Computed properties of K3AgC4N4 (R3c)

K3AgC4N4 was derived from K3CuC4N4 (R3c) by replacing Cu by Ag.

How was it computed?
Structure relaxed by r2SCAN in our DFT code. Also run on that structure: the hybrid HSE06 (VASP). Relaxed separately: PBEsol (our DFT code) and the machine-learned potential PET-OMat-S.

Computing times, on virtual CPUs of a shared AMD EPYC server
Method | k-points | One run
r2SCAN (our DFT code) | 3×3×3 | 59 s on 1 CPU
PBEsol (our DFT code) | 3×3×3 | 31 s on 1 CPU
r2SCAN+D3(BJ)-ATM (our DFT code) | 3×3×3 | 42 s on 1 CPU
M06-SX (VASP) | 2×2×2 | not given
HSE06 (VASP) | 2×2×2 | not given
PET-OMat-S | n/a | under 1 s on 1 CPU
One run is the wall time to compute the 24-atom cell from scratch, at fixed geometry with those k-points, plus any analysis of its bands, orbitals and charges, which differs between methods.

The formation energy's elemental references include diamond-cubic C.

What does the calculation predict?
Property | r2SCAN | HSE06 | PBEsol | PET-OMat-S
Band gap (eV) | 4.81 | 5.94 | 4.47 | n/a
Formation energy (eV/atom) | −0.269 | n/a | −0.120 | −0.236
Volume per atom (Å³) | 20.33 | n/a | 20.24 | 21.35
Mean static permittivity | 5.7 | n/a | 5.8 | n/a
Bulk modulus (GPa) | n/a | n/a | 14 | 17
Harmonic-mean electron mass (m_e) | 3.348 | n/a | 4.774 | n/a
Mean electronic permittivity | 2.40 | n/a | 2.53 | n/a
Shear modulus (GPa) | n/a | n/a | 5 | 5
Debye temperature from elasticity (K) | n/a | n/a | 180 | 185
Highest TO phonon at Γ (cm⁻¹) | 2154 | n/a | 2106 | 2136

In r2SCAN the conduction edge is mainly C p and N p.

What is known of its stability?
At 0 K, r2SCAN finds no imaginary vibration at the zone centre.

Where are the atoms?
Trigonal, R3c (No. 161, hexagonal axes), with a = 9.893 Å, c = 17.268 Å
C 6a (0, 0, 0.1850), 18b (0.2047, 0.2121, 0.0168)
N 6a (0, 0, 0.2527), 18b (0.3642, 0.0042, 0.1695)
K 18b (0.0503, 0.4211, 0.0014)
Ag 6a (0, 0, 0.0578)

K has 3 C at 3.03 to 3.20 and 5 N at 2.79 to 3.04 Å; Ag has 4 C at 2.18 to 2.20 Å.